Crystal record: Li3AgCd2Ge2Se6Te2 (P1)

Li3AgCd2Ge2Se6Te2 was modelled from Cu2CdGeSe3Te (Cm) by replacing Cu by Li, then replacing 25% of the Li by Ag in an ordered pattern.

We optimised the atoms and lattice with plane-wave HSE06 in VASP. We then ran G0W0@r2SCAN (VASP) on the result.

Computing times, on virtual CPUs of a shared AMD EPYC server
Method | k-points | One run
HSE06 (VASP) | 2×2×2 | 6.3 min on 16 CPUs
r2SCAN (VASP) | 4×4×3 | 5.1 min on 8 CPUs
mBEEF (VASP) | 4×4×3 | 5.8 min on 8 CPUs
G0W0@r2SCAN (VASP) | 2×2×2 | 36 min on 16 CPUs
evGW0@PBEsol (VASP) | 2×2×1 | 34 min on 16 CPUs
One run is the wall time to compute the 16-atom cell from scratch, at fixed geometry with those k-points, plus any analysis of its bands, orbitals and charges, which differs between methods. Semilocal runs correct the energies, forces and stresses of HSE06 (VASP) for a coarse k-mesh, and a single run's time leaves them out.

The G0W0@r2SCAN gap is rough, as its basis and k-mesh aren't fully converged. Spin-orbit coupling is left out of the properties listed below, though the crystal holds Te. The HSE06 k-mesh is coarse, which can put its gap about 0.1 eV off.

Band gap (eV): HSE06 gives 1.51, G0W0@r2SCAN gives 1.71
Formation energy (eV/atom): HSE06 gives −0.695
Volume per atom (Å³): HSE06 gives 26.56

In HSE06 the gap is direct in this ordered cell; the valence edge is mainly Te p and Se p. The self-consistent evGW0@PBEsol in the program VASP gives a band gap of 1.58 eV. Local-orbital WC in the program SIESTA disagrees on the band gap, giving 0.50 eV. PBEsol in the program Quantum ESPRESSO disagrees on the band gap, giving 0.51 eV.

At 0 K, the machine-learned potential PET-OMat-S finds no imaginary vibration at the zone centre.

The crystal is triclinic (P1). Its primitive cell in extended XYZ format, in Å:
16
Lattice="-4.1573 -0.0133 6.006 4.3223 -0.0136 6.0269 -0.0002 8.3305 -0.0189" pbc="T T T"
Ag 0.111 6.121 6
Li -4.14 1.898 6.023
Li 0.104 2.276 6.102
Li -4.14 6.416 5.979
Ge 2.177 -0.018 8.924
Ge 2.062 4.136 2.899
Se 0.29 -0.019 10.355
Se 0.179 4.075 4.329
Se -2.032 2.261 7.422
Se 2.285 6.408 7.483
Se -2.097 6.02 7.467
Se 2.213 1.839 7.432
Cd -1.957 -0.011 8.903
Cd 2.249 4.11 8.913
Te -0.134 0.083 4.505
Te -0.085 4.135 10.518